Relaxed structures: SrSi2

Films of SrSi2 with (001) faces were cut to different thicknesses. Each has the bulk's composition, and bare surfaces. The in-plane lattice was held at the bulk's, and all atoms relaxed.

The (001) surface of SrSi2 (P4132), 6.5 Å film, relaxed in PBEsol (GPAW):
12
Lattice="6.4976 0 0 0 6.4976 0 0 0 18.489" pbc="T T F"
Si 4.163 5.464 6.678
Sr 5.675 2.579 6.782
Si 2.745 3.663 7.191
Si 6.024 5.921 8.01
Sr 2.308 0.836 8.457
Si 1.12 4.279 8.825
Si 5.378 1.03 9.664
Sr 4.189 4.085 10.032
Si 0.474 2.672 10.479
Si 3.752 0.414 11.298
Sr 0.822 5.828 11.707
Si 2.334 2.215 11.811

The (001) surface of SrSi2 (P4132), 8.1 Å film, relaxed in PBEsol (GPAW):
15
Lattice="6.4976 0 0 0 6.4976 0 0 0 20.1121" pbc="T T F"
Si 4.225 5.346 6.594
Sr 5.771 2.612 6.825
Si 2.672 3.658 7.166
Si 5.97 5.956 8.033
Sr 2.402 0.731 8.341
Si 1.133 4.383 8.842
Si 5.432 1.076 9.714
Sr 4.087 4.035 10.056
Si 0.549 2.69 10.398
Si 3.739 0.491 11.27
Sr 0.893 5.72 11.771
Si 2.166 2.152 12.079
Si 4.464 5.45 12.946
Sr 5.51 2.351 13.288
Si 2.776 3.897 13.519

The (001) surface of SrSi2 (P4132), 9.7 Å film, relaxed in r2SCAN (VASP):
18
Lattice="6.539 0 0 0 6.539 0 0 0 21.7352" pbc="T T F"
Si 4.278 5.37 6.593
Sr 5.76 2.548 6.754
Si 2.73 3.689 7.148
Si 6.039 5.997 8.012
Sr 2.434 0.722 8.341
Si 1.138 4.346 8.787
Si 5.445 1.058 9.731
Sr 4.17 4.109 10
Si 0.507 2.703 10.38
Si 3.777 0.567 11.355
Sr 0.901 5.699 11.735
Si 2.176 2.211 12.005
Si 4.408 5.463 12.949
Sr 5.703 2.548 13.394
Si 2.769 3.811 13.723
Si 5.999 6.119 14.587
Sr 2.491 0.722 14.981
Si 1.009 4.439 15.142

The (001) surface of SrSi2 (P4132), 9.7 Å film, relaxed in PBEsol (GPAW):
18
Lattice="6.4976 0 0 0 6.4976 0 0 0 21.7352" pbc="T T F"
Si 4.214 5.356 6.606
Sr 5.737 2.559 6.813
Si 2.712 3.628 7.158
Si 6.009 5.948 7.992
Sr 2.407 0.73 8.382
Si 1.155 4.334 8.814
Si 5.415 1.039 9.72
Sr 4.149 4.091 9.997
Si 0.498 2.689 10.391
Si 3.746 0.56 11.344
Sr 0.9 5.655 11.738
Si 2.166 2.21 12.015
Si 4.404 5.413 12.921
Sr 5.656 2.518 13.353
Si 2.76 3.798 13.743
Si 5.961 6.119 14.577
Sr 2.488 0.69 14.922
Si 0.965 4.39 15.129
